Relaxed structures: LaIrIn5

Biaxial strain was applied to LaIrIn5 in the (001) plane. Positive strain is tensile. Indices refer to the conventional cell of the ordered crystal (P4/mmm). The atoms and the rest of the lattice relaxed, so that the only stress is the imposed one.

LaIrIn5 (P4/mmm), -0.8% biaxial strain in the (001) plane, relaxed in PBEsol (VASP):
{"group": "P4/mmm", "cell": {"a": 4.642, "c": 7.584}, "sites": [["In", "1c", 0.5, 0.5, 0], ["In", "4i", 0, 0.5, 0.3056], ["Ir", "1b", 0, 0, 0.5], ["La", "1a", 0, 0, 0]]}

LaIrIn5 (P4/mmm), +0.8% biaxial strain in the (001) plane, relaxed in PBEsol (VASP):
{"group": "P4/mmm", "cell": {"a": 4.717, "c": 7.483}, "sites": [["In", "1c", 0.5, 0.5, 0], ["In", "4i", 0, 0.5, 0.3055], ["Ir", "1b", 0, 0, 0.5], ["La", "1a", 0, 0, 0]]}

LaIrIn5 (P4/mmm), +1.6% biaxial strain in the (001) plane, relaxed in PBEsol (VASP):
{"group": "P4/mmm", "cell": {"a": 4.755, "c": 7.433}, "sites": [["In", "1c", 0.5, 0.5, 0], ["In", "4i", 0, 0.5, 0.3053], ["Ir", "1b", 0, 0, 0.5], ["La", "1a", 0, 0, 0]]}

LaIrIn5 (P4/mmm), +1.6% biaxial strain in the (001) plane, other dimensions held, relaxed in PBEsol (VASP):
{"group": "P4/mmm", "cell": {"a": 4.755, "c": 7.533}, "sites": [["In", "1c", 0.5, 0.5, 0], ["In", "4i", 0, 0.5, 0.3064], ["Ir", "1b", 0, 0, 0.5], ["La", "1a", 0, 0, 0]]}
